Relaxed structures: V2AlC

Superlattices of V2AlC and V2InC were built with (0001) interfaces. Each has n planes of Al and then n of In, and n was varied. Each stands free: its atoms and lattice relaxed, so the two kinds of layer share one in-plane lattice. The two pure crystals are given unstrained, in the same structure.

V2AlC (P63/mmc), relaxed in r2SCAN (VASP):
{"group": "P6_3/mmc", "cell": {"a": 2.886, "c": 13.118}, "sites": [["Al", "2c", "1/3", "2/3", 0.25], ["C", "2a", 0, 0, 0], ["V", "4f", "1/3", "2/3", 0.5861]]}

V2AlC (P63/mmc), relaxed in BEEF-vdW (VASP):
{"group": "P6_3/mmc", "cell": {"a": 2.904, "c": 13.144}, "sites": [["Al", "2c", "1/3", "2/3", 0.25], ["C", "2a", 0, 0, 0], ["V", "4f", "1/3", "2/3", 0.5857]]}

V4AlInC2 (P-6m2), 1 + 1 superlattice, relaxed in r2SCAN (VASP):
{"group": "P-6m2", "cell": {"a": 2.951, "c": 13.33}, "sites": [["Al", "1d", "1/3", "2/3", 0.5], ["C", "2g", 0, 0, 0.2569], ["In", "1e", "2/3", "1/3", 0], ["V", "2h", "1/3", "2/3", 0.1764], ["V", "2i", "2/3", "1/3", 0.3394]]}

V4AlInC2 (P-6m2), 1 + 1 superlattice, relaxed in PBEsol (VASP):
{"group": "P-6m2", "cell": {"a": 2.937, "c": 13.237}, "sites": [["Al", "1d", "1/3", "2/3", 0.5], ["C", "2g", 0, 0, 0.2566], ["In", "1e", "2/3", "1/3", 0], ["V", "2h", "1/3", "2/3", 0.176], ["V", "2i", "2/3", "1/3", 0.3386]]}

V4AlInC2 (P-6m2), 1 + 1 superlattice, relaxed in BEEF-vdW (VASP):
{"group": "P-6m2", "cell": {"a": 2.971, "c": 13.381}, "sites": [["Al", "1d", "1/3", "2/3", 0.5], ["C", "2g", 0, 0, 0.2575], ["In", "1e", "2/3", "1/3", 0], ["V", "2h", "1/3", "2/3", 0.1772], ["V", "2i", "2/3", "1/3", 0.3396]]}

V4AlInC2 (P-3m1), 2 + 2 superlattice, relaxed in PBEsol (VASP):
{"group": "P-3m1", "cell": {"a": 2.938, "c": 26.442}, "sites": [["Al", "2d", "1/3", "2/3", 0.6214], ["C", "1a", 0, 0, 0], ["C", "1b", 0, 0, 0.5], ["C", "2c", 0, 0, 0.2569], ["In", "2d", "1/3", "2/3", 0.1286], ["V", "2d", "1/3", "2/3", 0.2979], ["V", "2d", "1/3", "2/3", 0.4589], ["V", "2d", "1/3", "2/3", 0.7834], ["V", "2d", "1/3", "2/3", 0.9597]]}

V4AlInC2 (P-3m1), 2 + 2 superlattice, relaxed in BEEF-vdW (VASP):
{"group": "P-3m1", "cell": {"a": 2.972, "c": 26.732}, "sites": [["Al", "2d", "1/3", "2/3", 0.6208], ["C", "1a", 0, 0, 0], ["C", "1b", 0, 0, 0.5], ["C", "2c", 0, 0, 0.2579], ["In", "2d", "1/3", "2/3", 0.1291], ["V", "2d", "1/3", "2/3", 0.2989], ["V", "2d", "1/3", "2/3", 0.4589], ["V", "2d", "1/3", "2/3", 0.7822], ["V", "2d", "1/3", "2/3", 0.9597]]}

V2InC (P63/mmc), relaxed in BEEF-vdW (VASP):
{"group": "P6_3/mmc", "cell": {"a": 3.029, "c": 13.625}, "sites": [["C", "2a", 0, 0, 0], ["In", "2c", "1/3", "2/3", 0.25], ["V", "4f", "1/3", "2/3", 0.5774]]}
